Relaxed structures: BaScAuSe3

In BaScAuSe3, one Ba atom in 6 was replaced by Sr, La or Pb. All runs used one cell of 36 atoms, in which the atoms and the lattice relaxed.

BaScAuSe3 (Cmcm), relaxed in r2SCAN (our DFT code):
{"group": "Cmcm", "cell": {"a": 4.135, "b": 14.08, "c": 10.499}, "sites": [["Au", "4c", 0, 0.4571, 0.75], ["Ba", "4c", 0, 0.2475, 0.25], ["Sc", "4a", 0, 0, 0], ["Se", "4c", 0, 0.0744, 0.75], ["Se", "8f", 0, 0.3686, 0.539]]}

BaScAuSe3 (Cmcm), relaxed in PBEsol (our DFT code):
{"group": "Cmcm", "cell": {"a": 4.083, "b": 13.876, "c": 10.3}, "sites": [["Au", "4c", 0, 0.462, 0.75], ["Ba", "4c", 0, 0.2452, 0.25], ["Sc", "4a", 0, 0, 0], ["Se", "4c", 0, 0.0776, 0.75], ["Se", "8f", 0, 0.3666, 0.5395]]}

BaScAuSe3 (Cmcm), relaxed in r2SCAN+rVV10 (our DFT code):
{"group": "Cmcm", "cell": {"a": 4.113, "b": 13.976, "c": 10.423}, "sites": [["Au", "4c", 0, 0.4581, 0.75], ["Ba", "4c", 0, 0.247, 0.25], ["Sc", "4a", 0, 0, 0], ["Se", "4c", 0, 0.0752, 0.75], ["Se", "8f", 0, 0.3674, 0.5387]]}

BaScAuSe3 (Cmcm), relaxed in HSE06 (our DFT code):
{"group": "Cmcm", "cell": {"a": 4.129, "b": 14.073, "c": 10.47}, "sites": [["Au", "4c", 0, 0.4594, 0.75], ["Ba", "4c", 0, 0.2471, 0.25], ["Sc", "4a", 0, 0, 0], ["Se", "4c", 0, 0.0755, 0.75], ["Se", "8f", 0, 0.3689, 0.5393]]}

BaScAuSe3 (Cmcm), relaxed in rev-vdW-DF2 (CP2K):
{"group": "Cmcm", "cell": {"a": 4.146, "b": 14.097, "c": 10.505}, "sites": [["Au", "4c", 0, 0.4585, 0.75], ["Ba", "4c", 0, 0.2444, 0.25], ["Sc", "4a", 0, 0, 0], ["Se", "4c", 0, 0.0756, 0.75], ["Se", "8f", 0, 0.3677, 0.5371]]}

Sr substituting for Ba in BaScAuSe3 (Cmcm), 1 in 6, relaxed in r2SCAN (our DFT code):
{"group": "Amm2", "cell": {"a": 10.485, "b": 12.377, "c": 14.018}, "sites": [["Au", "2a", 0, 0, 0.8855], ["Au", "2b", 0.5, 0, 0.7854], ["Au", "4d", 0, 0.1878, 0.3704], ["Au", "4e", 0.5, 0.1649, 0.2931], ["Ba", "2b", 0.5, 0, 0.0866], ["Ba", "4d", 0, 0.1665, 0.0866], ["Ba", "4e", 0.5, 0.1681, 0.5859], ["Sc", "4c", 0.2512, 0, 0.334], ["Sc", "8f", 0.2486, 0.1658, 0.8331], ["Se", "2a", 0, 0, 0.2659], ["Se", "2b", 0.5, 0, 0.4107], ["Se", "4c", 0.2138, 0, 0.9657], ["Se", "4c", 0.2864, 0, 0.7018], ["Se", "4d", 0, 0.1551, 0.7518], ["Se", "4e", 0.5, 0.1656, 0.9072], ["Se", "8f", 0.2059, 0.1635, 0.4667], ["Se", "8f", 0.2896, 0.1665, 0.2022], ["Sr", "2a", 0, 0, 0.5644]]}

Sr substituting for Ba in BaScAuSe3 (Cmcm), 1 in 6, relaxed in PBEsol (our DFT code):
{"group": "Amm2", "cell": {"a": 10.291, "b": 12.207, "c": 13.82}, "sites": [["Au", "2a", 0, 0, 0.8774], ["Au", "2b", 0.5, 0, 0.792], ["Au", "4d", 0, 0.175, 0.3668], ["Au", "4e", 0.5, 0.1661, 0.2968], ["Ba", "2b", 0.5, 0, 0.0892], ["Ba", "4d", 0, 0.1676, 0.0813], ["Ba", "4e", 0.5, 0.1674, 0.5882], ["Sc", "4c", 0.2505, 0, 0.3338], ["Sc", "8f", 0.2489, 0.1659, 0.8336], ["Se", "2a", 0, 0, 0.2576], ["Se", "2b", 0.5, 0, 0.4126], ["Se", "4c", 0.2123, 0, 0.9682], ["Se", "4c", 0.2871, 0, 0.6998], ["Se", "4d", 0, 0.159, 0.7513], ["Se", "4e", 0.5, 0.1656, 0.9109], ["Se", "8f", 0.2067, 0.1643, 0.4685], ["Se", "8f", 0.2898, 0.1668, 0.2002], ["Sr", "2a", 0, 0, 0.5674]]}

Sr substituting for Ba in BaScAuSe3 (Cmcm), 1 in 6, relaxed in r2SCAN+rVV10 (our DFT code):
{"group": "Amm2", "cell": {"a": 10.41, "b": 12.306, "c": 13.913}, "sites": [["Au", "2a", 0, 0, 0.8819], ["Au", "2b", 0.5, 0, 0.7877], ["Au", "4d", 0, 0.1817, 0.37], ["Au", "4e", 0.5, 0.1652, 0.2935], ["Ba", "2b", 0.5, 0, 0.0871], ["Ba", "4d", 0, 0.1666, 0.0842], ["Ba", "4e", 0.5, 0.1678, 0.5866], ["Sc", "4c", 0.2508, 0, 0.3342], ["Sc", "8f", 0.2487, 0.166, 0.8333], ["Se", "2a", 0, 0, 0.263], ["Se", "2b", 0.5, 0, 0.4111], ["Se", "4c", 0.2132, 0, 0.967], ["Se", "4c", 0.2864, 0, 0.7004], ["Se", "4d", 0, 0.1573, 0.7519], ["Se", "4e", 0.5, 0.1658, 0.9082], ["Se", "8f", 0.2068, 0.1639, 0.468], ["Se", "8f", 0.2891, 0.1666, 0.2011], ["Sr", "2a", 0, 0, 0.5676]]}

Sr substituting for Ba in BaScAuSe3 (Cmcm), 1 in 6, relaxed in HSE06 (our DFT code):
{"group": "Amm2", "cell": {"a": 10.461, "b": 12.348, "c": 14.011}, "sites": [["Au", "2a", 0, 0, 0.88], ["Au", "2b", 0.5, 0, 0.7889], ["Au", "4d", 0, 0.1749, 0.369], ["Au", "4e", 0.5, 0.1673, 0.2947], ["Ba", "2b", 0.5, 0, 0.0882], ["Ba", "4d", 0, 0.1678, 0.083], ["Ba", "4e", 0.5, 0.1674, 0.5859], ["Sc", "4c", 0.2499, 0, 0.3342], ["Sc", "8f", 0.2491, 0.166, 0.8333], ["Se", "2a", 0, 0, 0.2594], ["Se", "2b", 0.5, 0, 0.41], ["Se", "4c", 0.2126, 0, 0.9655], ["Se", "4c", 0.287, 0, 0.7021], ["Se", "4d", 0, 0.1594, 0.7535], ["Se", "4e", 0.5, 0.1652, 0.9091], ["Se", "8f", 0.2068, 0.1642, 0.4664], ["Se", "8f", 0.2897, 0.1667, 0.2026], ["Sr", "2a", 0, 0, 0.5706]]}

La substituting for Ba in BaScAuSe3 (Cmcm), 1 in 6, relaxed in r2SCAN (our DFT code):
{"group": "Amm2", "cell": {"a": 10.439, "b": 12.468, "c": 13.922}, "sites": [["Au", "2a", 0, 0, 0.8853], ["Au", "2b", 0.5, 0, 0.7914], ["Au", "4d", 0, 0.2157, 0.373], ["Au", "4e", 0.5, 0.1516, 0.2943], ["Ba", "2b", 0.5, 0, 0.082], ["Ba", "4d", 0, 0.1608, 0.0926], ["Ba", "4e", 0.5, 0.1711, 0.5902], ["La", "2a", 0, 0, 0.5452], ["Sc", "4c", 0.2537, 0, 0.3338], ["Sc", "8f", 0.2485, 0.1614, 0.8302], ["Se", "2a", 0, 0, 0.2822], ["Se", "2b", 0.5, 0, 0.4192], ["Se", "4c", 0.2139, 0, 0.9658], ["Se", "4c", 0.2892, 0, 0.6981], ["Se", "4d", 0, 0.1473, 0.7413], ["Se", "4e", 0.5, 0.1694, 0.9048], ["Se", "8f", 0.1993, 0.1607, 0.4692], ["Se", "8f", 0.29, 0.167, 0.2023]]}

La substituting for Ba in BaScAuSe3 (Cmcm), 1 in 6, relaxed in PBEsol (our DFT code):
{"group": "Amm2", "cell": {"a": 10.251, "b": 12.229, "c": 13.747}, "sites": [["Au", "2a", 0, 0, 0.8765], ["Au", "2b", 0.5, 0, 0.7934], ["Au", "4d", 0, 0.1863, 0.3632], ["Au", "4e", 0.5, 0.1626, 0.2999], ["Ba", "2b", 0.5, 0, 0.0903], ["Ba", "4d", 0, 0.1639, 0.0824], ["Ba", "4e", 0.5, 0.1693, 0.5902], ["La", "2a", 0, 0, 0.5591], ["Sc", "4c", 0.2521, 0, 0.3342], ["Sc", "8f", 0.2491, 0.1644, 0.8322], ["Se", "2a", 0, 0, 0.2635], ["Se", "2b", 0.5, 0, 0.4172], ["Se", "4c", 0.2122, 0, 0.9681], ["Se", "4c", 0.2869, 0, 0.6974], ["Se", "4d", 0, 0.1542, 0.7446], ["Se", "4e", 0.5, 0.1659, 0.9106], ["Se", "8f", 0.2005, 0.161, 0.4721], ["Se", "8f", 0.2906, 0.1668, 0.2003]]}

La substituting for Ba in BaScAuSe3 (Cmcm), 1 in 6, relaxed in r2SCAN+rVV10 (our DFT code):
{"group": "Amm2", "cell": {"a": 10.369, "b": 12.378, "c": 13.82}, "sites": [["Au", "2a", 0, 0, 0.8827], ["Au", "2b", 0.5, 0, 0.7916], ["Au", "4d", 0, 0.2092, 0.3701], ["Au", "4e", 0.5, 0.1546, 0.2959], ["Ba", "2b", 0.5, 0, 0.0842], ["Ba", "4d", 0, 0.1607, 0.09], ["Ba", "4e", 0.5, 0.171, 0.5901], ["La", "2a", 0, 0, 0.55], ["Sc", "4c", 0.2538, 0, 0.3344], ["Sc", "8f", 0.2487, 0.1624, 0.8306], ["Se", "2a", 0, 0, 0.2796], ["Se", "2b", 0.5, 0, 0.4192], ["Se", "4c", 0.2136, 0, 0.9669], ["Se", "4c", 0.2884, 0, 0.6968], ["Se", "4d", 0, 0.1486, 0.7413], ["Se", "4e", 0.5, 0.1685, 0.906], ["Se", "8f", 0.2002, 0.1615, 0.4706], ["Se", "8f", 0.2898, 0.1666, 0.2011]]}

La substituting for Ba in BaScAuSe3 (Cmcm), 1 in 6, relaxed in HSE06 (our DFT code):
{"group": "Amm2", "cell": {"a": 10.411, "b": 12.368, "c": 13.949}, "sites": [["Au", "2a", 0, 0, 0.8816], ["Au", "2b", 0.5, 0, 0.7908], ["Au", "4d", 0, 0.1918, 0.3631], ["Au", "4e", 0.5, 0.1635, 0.2991], ["Ba", "2b", 0.5, 0, 0.0902], ["Ba", "4d", 0, 0.1646, 0.0851], ["Ba", "4e", 0.5, 0.1693, 0.5885], ["La", "2a", 0, 0, 0.5565], ["Sc", "4c", 0.2507, 0, 0.3352], ["Sc", "8f", 0.2493, 0.1638, 0.8316], ["Se", "2a", 0, 0, 0.2667], ["Se", "2b", 0.5, 0, 0.4154], ["Se", "4c", 0.2134, 0, 0.9654], ["Se", "4c", 0.2874, 0, 0.6997], ["Se", "4d", 0, 0.1515, 0.7455], ["Se", "4e", 0.5, 0.1653, 0.9093], ["Se", "8f", 0.199, 0.1604, 0.4698], ["Se", "8f", 0.2908, 0.1671, 0.2028]]}

Pb substituting for Ba in BaScAuSe3 (Cmcm), 1 in 6, relaxed in r2SCAN (our DFT code):
{"group": "Amm2", "cell": {"a": 10.487, "b": 12.314, "c": 14.08}, "sites": [["Au", "2a", 0, 0, 0.8889], ["Au", "2b", 0.5, 0, 0.7869], ["Au", "4d", 0, 0.1799, 0.37], ["Au", "4e", 0.5, 0.1644, 0.293], ["Ba", "2b", 0.5, 0, 0.0868], ["Ba", "4d", 0, 0.1718, 0.0865], ["Ba", "4e", 0.5, 0.1672, 0.5875], ["Pb", "2a", 0, 0, 0.5475], ["Sc", "4c", 0.2523, 0, 0.3324], ["Sc", "8f", 0.2481, 0.1636, 0.8334], ["Se", "2a", 0, 0, 0.2611], ["Se", "2b", 0.5, 0, 0.4104], ["Se", "4c", 0.2146, 0, 0.9674], ["Se", "4c", 0.2868, 0, 0.7033], ["Se", "4d", 0, 0.1553, 0.7564], ["Se", "4e", 0.5, 0.1665, 0.9087], ["Se", "8f", 0.2078, 0.1625, 0.4663], ["Se", "8f", 0.2898, 0.1678, 0.2023]]}

Pb substituting for Ba in BaScAuSe3 (Cmcm), 1 in 6, relaxed in PBEsol (our DFT code):
{"group": "Amm2", "cell": {"a": 10.283, "b": 12.157, "c": 13.871}, "sites": [["Au", "2a", 0, 0, 0.882], ["Au", "2b", 0.5, 0, 0.7913], ["Au", "4d", 0, 0.1762, 0.3657], ["Au", "4e", 0.5, 0.166, 0.2974], ["Ba", "2b", 0.5, 0, 0.0902], ["Ba", "4d", 0, 0.1713, 0.0829], ["Ba", "4e", 0.5, 0.1672, 0.589], ["Pb", "2a", 0, 0, 0.5533], ["Sc", "4c", 0.2512, 0, 0.333], ["Sc", "8f", 0.2483, 0.1637, 0.8334], ["Se", "2a", 0, 0, 0.257], ["Se", "2b", 0.5, 0, 0.4129], ["Se", "4c", 0.2135, 0, 0.9698], ["Se", "4c", 0.2866, 0, 0.7005], ["Se", "4d", 0, 0.1556, 0.7525], ["Se", "4e", 0.5, 0.1655, 0.9117], ["Se", "8f", 0.2074, 0.1634, 0.4682], ["Se", "8f", 0.2901, 0.1678, 0.2005]]}

Pb substituting for Ba in BaScAuSe3 (Cmcm), 1 in 6, relaxed in r2SCAN+rVV10 (our DFT code):
{"group": "Amm2", "cell": {"a": 10.401, "b": 12.26, "c": 13.953}, "sites": [["Au", "2a", 0, 0, 0.8862], ["Au", "2b", 0.5, 0, 0.7877], ["Au", "4d", 0, 0.1822, 0.3681], ["Au", "4e", 0.5, 0.1648, 0.2941], ["Ba", "2b", 0.5, 0, 0.0878], ["Ba", "4d", 0, 0.1703, 0.0854], ["Ba", "4e", 0.5, 0.1675, 0.5873], ["Pb", "2a", 0, 0, 0.5558], ["Sc", "4c", 0.2512, 0, 0.3335], ["Sc", "8f", 0.2482, 0.1641, 0.833], ["Se", "2a", 0, 0, 0.2617], ["Se", "2b", 0.5, 0, 0.4114], ["Se", "4c", 0.2144, 0, 0.9683], ["Se", "4c", 0.2864, 0, 0.7012], ["Se", "4d", 0, 0.1542, 0.753], ["Se", "4e", 0.5, 0.166, 0.9091], ["Se", "8f", 0.2068, 0.1627, 0.468], ["Se", "8f", 0.2893, 0.1675, 0.2013]]}

Pb substituting for Ba in BaScAuSe3 (Cmcm), 1 in 6, relaxed in HSE06 (our DFT code):
{"group": "Amm2", "cell": {"a": 10.46, "b": 12.296, "c": 14.08}, "sites": [["Au", "2a", 0, 0, 0.8857], ["Au", "2b", 0.5, 0, 0.7898], ["Au", "4d", 0, 0.1765, 0.3681], ["Au", "4e", 0.5, 0.1664, 0.2952], ["Ba", "2b", 0.5, 0, 0.0879], ["Ba", "4d", 0, 0.1721, 0.0856], ["Ba", "4e", 0.5, 0.1668, 0.5877], ["Pb", "2a", 0, 0, 0.5466], ["Sc", "4c", 0.2518, 0, 0.3325], ["Sc", "8f", 0.2483, 0.1635, 0.8334], ["Se", "2a", 0, 0, 0.2588], ["Se", "2b", 0.5, 0, 0.4105], ["Se", "4c", 0.2141, 0, 0.9672], ["Se", "4c", 0.2874, 0, 0.7036], ["Se", "4d", 0, 0.1564, 0.7562], ["Se", "4e", 0.5, 0.1661, 0.9103], ["Se", "8f", 0.2077, 0.1625, 0.4659], ["Se", "8f", 0.29, 0.1678, 0.2027]]}

Pb substituting for Ba in BaScAuSe3 (Cmcm), 1 in 6, relaxed in rev-vdW-DF2 (CP2K):
{"group": "Amm2", "cell": {"a": 10.488, "b": 12.352, "c": 14.099}, "sites": [["Au", "2a", 0, 0, 0.8874], ["Au", "2b", 0.5, 0, 0.7868], ["Au", "4d", 0, 0.1794, 0.3682], ["Au", "4e", 0.5, 0.1666, 0.2949], ["Ba", "2b", 0.5, 0, 0.0915], ["Ba", "4d", 0, 0.1713, 0.0833], ["Ba", "4e", 0.5, 0.1674, 0.5893], ["Pb", "2a", 0, 0, 0.5526], ["Sc", "4c", 0.2515, 0, 0.3329], ["Sc", "8f", 0.2485, 0.1638, 0.8333], ["Se", "2a", 0, 0, 0.2603], ["Se", "2b", 0.5, 0, 0.4109], ["Se", "4c", 0.2166, 0, 0.9681], ["Se", "4c", 0.2842, 0, 0.7015], ["Se", "4d", 0, 0.1541, 0.7544], ["Se", "4e", 0.5, 0.1649, 0.9097], ["Se", "8f", 0.2099, 0.1637, 0.4666], ["Se", "8f", 0.2881, 0.1675, 0.2015]]}
